Tetragonal NiAgIr2 from first principles

This crystal was derived from NiAgCu2 (P4/mmm; itself made from Cu by substitution) by replacing Cu by Ir.

How was it computed?
PBEsol: plane-wave DFT, gave the structure
PET-OMat-S: machine-learned potential, relaxed for itself

Computing times, on virtual CPUs of a shared Intel Xeon (Granite Rapids) server
Method | k-points | One run
PBEsol | 9×9×10 | 40 s on 1 CPU
r2SCAN | 9×9×10 | 48 s on 1 CPU
PET-OMat-S | n/a | under 1 s on 1 CPU
One run is the wall time to compute the 4-atom cell from scratch, at fixed geometry with those k-points, plus any analysis of its bands, orbitals and charges, which differs between methods.

The properties listed below are for a state with no moment on Ni. The plasma energy is the unscreened one, from the bands' slopes on the Fermi surface, which was sampled on a fine grid of its own, and not on the k-mesh. It is not the plasmon's energy, which is shifted by transitions between bands. Among metals that have been measured, Drude fits to optical data mostly come within 10% of such values for simple and noble metals. They are up to about 40% lower for transition metals and their compounds, and lower still for strongly correlated ones. The mean over directions is a root mean square. Spin-orbit coupling can matter with Ir: in tests on metals with 5d elements, it lowered the plasma energy by 5% typically and 17% at most. The resistivity is only the part that phonons cause in a perfect, ordered crystal, by the Boltzmann equation with harmonic phonons and no thermal expansion. In tests, half of 39 compounds measured 1.2 to 2 times PBEsol's, in part from their defects. A third measured more, carbides often several times as much, and a few somewhat less. Spin-orbit coupling is left out, and can matter with Ir: in tests with Ta, W, Re, Ir and Pt, leaving it out put the resistivity 4 to 36% low. The mean over directions is the inverse of the mean conductivity, and is near a polycrystal's value.

Where are the atoms?
The crystal is tetragonal (P4/mmm). Its primitive cell in POSCAR format:
NiAgIr2
1.0
3.7474 0 0
0 3.7474 0
0 0 3.9288
Ni Ir Ag
1 2 1
Direct
0 0 0
0.5 0 0.5
0 0.5 0.5
0.5 0.5 0

What does the calculation predict?
Property | Method and value
Formation energy (eV/atom) | PBEsol gives 0.423, PET-OMat-S gives 0.406
Volume per atom (Å³) | PBEsol gives 13.79, PET-OMat-S gives 14.33
Resistivity from phonons at 300 K (mean over directions), in μΩ cm | PBEsol gives 14.06
Drude plasma energy (mean over directions), in eV | PBEsol gives 6.75

It has no band gap in PBEsol, and the states at the Fermi level are mainly Ir d and Ni d.

What is known of its stability?
At 0 K, PBEsol finds no imaginary vibration in a supercell of 108 atoms. In PBEsol it is unstable against its elements.